Relaxed structures: Ti2Cu3

Biaxial strain was applied to Ti2Cu3 in the (001) plane. Positive strain is tensile. The atoms and the rest of the lattice relaxed, so that the only stress is the imposed one.

Ti2Cu3 (I4/mmm), -1% biaxial strain in the (001) plane, spin-polarized, relaxed in PBEsol:
{"group": "I4/mmm", "cell": {"a": 3.06, "c": 14.201}, "sites": [["Cu", "2a", 0, 0, 0], ["Cu", "4e", 0, 0, 0.206], ["Ti", "4e", 0, 0, 0.3949]]}

Ti2Cu3 (I4/mmm), -1% biaxial strain in the (001) plane, spin-polarized, relaxed in r2SCAN (doubtful):
{"group": "I4/mmm", "cell": {"a": 3.061, "c": 14.474}, "sites": [["Cu", "2a", 0, 0, 0], ["Cu", "4e", 0, 0, 0.2067], ["Ti", "4e", 0, 0, 0.395]]}

Ti2Cu3 (I4/mmm), -0.5% biaxial strain in the (001) plane, spin-polarized, relaxed in PBEsol:
{"group": "I4/mmm", "cell": {"a": 3.075, "c": 14.097}, "sites": [["Cu", "2a", 0, 0, 0], ["Cu", "4e", 0, 0, 0.2058], ["Ti", "4e", 0, 0, 0.395]]}

Ti2Cu3 (I4/mmm), -0.5% biaxial strain in the (001) plane, spin-polarized, relaxed in r2SCAN (doubtful):
{"group": "I4/mmm", "cell": {"a": 3.077, "c": 14.373}, "sites": [["Cu", "2a", 0, 0, 0], ["Cu", "4e", 0, 0, 0.2065], ["Ti", "4e", 0, 0, 0.3951]]}

Ti2Cu3 (I4/mmm), +0.5% biaxial strain in the (001) plane, spin-polarized, relaxed in PBEsol:
{"group": "I4/mmm", "cell": {"a": 3.106, "c": 13.9}, "sites": [["Cu", "2a", 0, 0, 0], ["Cu", "4e", 0, 0, 0.2053], ["Ti", "4e", 0, 0, 0.3952]]}

Ti2Cu3 (I4/mmm), +0.5% biaxial strain in the (001) plane, spin-polarized, relaxed in r2SCAN (doubtful):
{"group": "I4/mmm", "cell": {"a": 3.108, "c": 14.173}, "sites": [["Cu", "2a", 0, 0, 0], ["Cu", "4e", 0, 0, 0.2061], ["Ti", "4e", 0, 0, 0.3951]]}

Ti2Cu3 (I4/mmm), +1% biaxial strain in the (001) plane, spin-polarized, relaxed in PBEsol:
{"group": "I4/mmm", "cell": {"a": 3.122, "c": 13.81}, "sites": [["Cu", "2a", 0, 0, 0], ["Cu", "4e", 0, 0, 0.205], ["Ti", "4e", 0, 0, 0.3953]]}

Ti2Cu3 (I4/mmm), +1% biaxial strain in the (001) plane, spin-polarized, relaxed in r2SCAN (doubtful):
{"group": "I4/mmm", "cell": {"a": 3.123, "c": 14.076}, "sites": [["Cu", "2a", 0, 0, 0], ["Cu", "4e", 0, 0, 0.2059], ["Ti", "4e", 0, 0, 0.3952]]}

Ti2Cu3 (I4/mmm), +1% biaxial strain in the (001) plane, other dimensions held, spin-polarized, relaxed in PBEsol:
{"group": "I4/mmm", "cell": {"a": 3.122, "c": 13.996}, "sites": [["Cu", "2a", 0, 0, 0], ["Cu", "4e", 0, 0, 0.2053], ["Ti", "4e", 0, 0, 0.3951]]}

Ti2Cu3 (I4/mmm), +1% biaxial strain in the (001) plane, other dimensions held, spin-polarized, relaxed in r2SCAN (doubtful):
{"group": "I4/mmm", "cell": {"a": 3.123, "c": 14.273}, "sites": [["Cu", "2a", 0, 0, 0], ["Cu", "4e", 0, 0, 0.2062], ["Ti", "4e", 0, 0, 0.3951]]}
